Relaxed structures: SrAgO2

In SrAgO2, one Ag atom in 6 (10-fold site) was replaced by Pt, Au or Hg. All runs used one cell of 24 atoms, in which the atoms and the lattice relaxed.

Pt substituting for Ag (10-fold site) in SrAgO2 (C2/m), 1 in 6, spin-polarized, relaxed in r2SCAN:
{"group": "C2/m", "cell": {"a": 10.166, "b": 9.506, "c": 8.116, "beta": 108.77}, "sites": [["Ag", "2a", 0, 0, 0], ["Ag", "4i", 0.1606, 0, 0.6561], ["Ag", "4i", 0.1661, 0.5, 0.6725], ["O", "4g", 0, 0.2912, 0], ["O", "4i", 0.0134, 0, 0.2608], ["O", "4i", 0.1614, 0.5, 0.4207], ["O", "4i", 0.1682, 0.5, 0.9309], ["O", "8j", 0.1665, 0.2822, 0.6715], ["Pt", "2b", 0, 0.5, 0], ["Sr", "4e", 0.25, 0.25, 0], ["Sr", "8j", 0.0851, 0.251, 0.3354]]}

Pt substituting for Ag (10-fold site) in SrAgO2 (C2/m), 1 in 6, spin-polarized, relaxed in PBEsol:
{"group": "C2/m", "cell": {"a": 10.087, "b": 9.45, "c": 8.053, "beta": 108.6}, "sites": [["Ag", "2a", 0, 0, 0], ["Ag", "4i", 0.1595, 0, 0.6563], ["Ag", "4i", 0.1673, 0.5, 0.6725], ["O", "4g", 0, 0.2899, 0], ["O", "4i", 0.0134, 0, 0.2601], ["O", "4i", 0.1631, 0.5, 0.4193], ["O", "4i", 0.169, 0.5, 0.9306], ["O", "8j", 0.1666, 0.2817, 0.6712], ["Pt", "2b", 0, 0.5, 0], ["Sr", "4e", 0.25, 0.25, 0], ["Sr", "8j", 0.085, 0.2517, 0.335]]}

Au substituting for Ag (10-fold site) in SrAgO2 (C2/m), 1 in 6, relaxed in r2SCAN:
{"group": "C2/m", "cell": {"a": 10.169, "b": 9.628, "c": 8.001, "beta": 108.44}, "sites": [["Ag", "2a", 0, 0, 0], ["Ag", "4i", 0.1604, 0, 0.6596], ["Ag", "4i", 0.1665, 0.5, 0.6696], ["Au", "2b", 0, 0.5, 0], ["O", "4g", 0, 0.2109, 0], ["O", "4i", 0.0176, 0, 0.2633], ["O", "4i", 0.1592, 0.5, 0.4126], ["O", "4i", 0.1755, 0.5, 0.9325], ["O", "8j", 0.1658, 0.2856, 0.6681], ["Sr", "4e", 0.25, 0.25, 0], ["Sr", "8j", 0.0842, 0.2522, 0.3321]]}

Au substituting for Ag (10-fold site) in SrAgO2 (C2/m), 1 in 6, relaxed in PBEsol:
{"group": "C2/m", "cell": {"a": 10.097, "b": 9.559, "c": 7.949, "beta": 108.34}, "sites": [["Ag", "2a", 0, 0, 0], ["Ag", "4i", 0.1605, 0, 0.66], ["Ag", "4i", 0.1668, 0.5, 0.6692], ["Au", "2b", 0, 0.5, 0], ["O", "4g", 0, 0.2121, 0], ["O", "4i", 0.0165, 0, 0.2635], ["O", "4i", 0.16, 0.5, 0.411], ["O", "4i", 0.1755, 0.5, 0.9322], ["O", "8j", 0.166, 0.2851, 0.6679], ["Sr", "4e", 0.25, 0.25, 0], ["Sr", "8j", 0.0841, 0.2522, 0.3323]]}

Hg substituting for Ag (10-fold site) in SrAgO2 (C2/m), 1 in 6, relaxed in r2SCAN (doubtful):
{"group": "C2/m", "cell": {"a": 10.279, "b": 9.582, "c": 8.033, "beta": 109.26}, "sites": [["Ag", "2a", 0, 0, 0], ["Ag", "4i", 0.1616, 0.5, 0.6613], ["Ag", "4i", 0.1697, 0, 0.6738], ["Hg", "2b", 0, 0.5, 0], ["O", "4g", 0, 0.2159, 0], ["O", "4i", 0.0116, 0, 0.259], ["O", "4i", 0.1493, 0.5, 0.3925], ["O", "4i", 0.1761, 0.5, 0.9369], ["O", "8j", 0.1655, 0.2785, 0.6671], ["Sr", "4e", 0.25, 0.25, 0], ["Sr", "8j", 0.0853, 0.2457, 0.3378]]}

Hg substituting for Ag (10-fold site) in SrAgO2 (C2/m), 1 in 6, relaxed in PBEsol:
{"group": "C2/m", "cell": {"a": 10.202, "b": 9.526, "c": 7.971, "beta": 109.1}, "sites": [["Ag", "2a", 0, 0, 0], ["Ag", "4i", 0.1616, 0.5, 0.6605], ["Ag", "4i", 0.1707, 0, 0.6745], ["Hg", "2b", 0, 0.5, 0], ["O", "4g", 0, 0.2166, 0], ["O", "4i", 0.0101, 0, 0.2602], ["O", "4i", 0.149, 0.5, 0.3907], ["O", "4i", 0.1766, 0.5, 0.9356], ["O", "8j", 0.1657, 0.2791, 0.6669], ["Sr", "4e", 0.25, 0.25, 0], ["Sr", "8j", 0.0851, 0.2453, 0.3378]]}
